Relaxed structures: LaCuO2

In LaCuO2, one La atom in 8 was replaced by Sr or Y. All runs used one cell of 32 atoms, in which the atoms and the lattice relaxed.

Sr substituting for La in LaCuO2 (R-3m), 1 in 8, relaxed in PBEsol (VASP):
{"group": "R-3m", "cell": {"a": 7.639, "c": 33.745}, "sites": [["Cu", "6c", 0, 0, 0.2493], ["Cu", "18h", 0.0087, 0.5043, 0.2496], ["La", "3b", 0, 0, 0.5], ["La", "9d", 0, 0.5, 0.5], ["La", "9e", 0, 0.5, 0], ["O", "6c", 0, 0, 0.1962], ["O", "6c", 0, 0, 0.3022], ["O", "18h", 0.0003, 0.5001, 0.8036], ["O", "18h", 0.0129, 0.5064, 0.3022], ["Sr", "3a", 0, 0, 0]]}

Y substituting for La in LaCuO2 (R-3m), 1 in 8, relaxed in PBEsol (VASP):
{"group": "R-3m", "cell": {"a": 7.562, "c": 33.648}, "sites": [["Cu", "6c", 0, 0, 0.2495], ["Cu", "18h", 0.0107, 0.5053, 0.2494], ["La", "3a", 0, 0, 0], ["La", "9d", 0, 0.5, 0.5], ["La", "9e", 0, 0.5, 0], ["O", "6c", 0, 0, 0.1961], ["O", "6c", 0, 0, 0.3028], ["O", "18h", 0.0001, 0.5001, 0.3028], ["O", "18h", 0.0153, 0.5076, 0.1961], ["Y", "3b", 0, 0, 0.5]]}
